Relaxed structures: TiCo

In TiCo, every Ti atom was replaced by Mn, Nb or Ta. Each began in the structure of TiCo, and the atoms and the lattice relaxed within its symmetry.

TiCo (P-6m2), unstable to distortion according to a learned potential, relaxed in LDA (VASP):
{"group": "P-6m2", "cell": {"a": 2.795, "c": 3.712}, "sites": [["Co", "1e", "2/3", "1/3", 0], ["Ti", "1b", 0, 0, 0.5]]}

TiCo (P-6m2), unstable to distortion according to a learned potential, relaxed in r2SCAN+rVV10 (VASP):
{"group": "P-6m2", "cell": {"a": 2.866, "c": 3.719}, "sites": [["Co", "1e", "2/3", "1/3", 0], ["Ti", "1b", 0, 0, 0.5]]}

NbCo (P-6m2), spin-polarized, unstable to distortion according to a learned potential, relaxed in PBEsol (GPAW):
{"group": "P-6m2", "cell": {"a": 2.757, "c": 4.213}, "sites": [["Co", "1e", "2/3", "1/3", 0], ["Nb", "1b", 0, 0, 0.5]]}

NbCo (P-6m2), spin-polarized, unstable to distortion according to a learned potential, relaxed in LDA (VASP):
{"group": "P-6m2", "cell": {"a": 2.739, "c": 4.156}, "sites": [["Co", "1e", "2/3", "1/3", 0], ["Nb", "1b", 0, 0, 0.5]]}

TaCo (P-6m2), spin-polarized, unstable to distortion according to a learned potential, relaxed in PBEsol (GPAW):
{"group": "P-6m2", "cell": {"a": 2.808, "c": 4.139}, "sites": [["Co", "1e", "2/3", "1/3", 0], ["Ta", "1b", 0, 0, 0.5]]}

TaCo (P-6m2), spin-polarized, unstable to distortion according to a learned potential, relaxed in LDA (VASP):
{"group": "P-6m2", "cell": {"a": 2.79, "c": 4.071}, "sites": [["Co", "1e", "2/3", "1/3", 0], ["Ta", "1b", 0, 0, 0.5]]}

TaCo (P-6m2), spin-polarized, unstable to distortion according to a learned potential, relaxed in r2SCAN+rVV10 (VASP):
{"group": "P-6m2", "cell": {"a": 2.844, "c": 4.139}, "sites": [["Co", "1e", "2/3", "1/3", 0], ["Ta", "1b", 0, 0, 0.5]]}

TaCo (P-6m2), spin-polarized, unstable to distortion according to a learned potential, relaxed in PBE (CP2K):
{"group": "P-6m2", "cell": {"a": 2.847, "c": 4.153}, "sites": [["Co", "1e", "2/3", "1/3", 0], ["Ta", "1b", 0, 0, 0.5]]}

MnCo (P-6m2), held on the lattice of TiCo, spin-polarized, relaxed in LDA (VASP):
{"group": "P-6m2", "cell": {"a": 2.795, "c": 3.711}, "sites": [["Co", "1e", "2/3", "1/3", 0], ["Mn", "1b", 0, 0, 0.5]]}
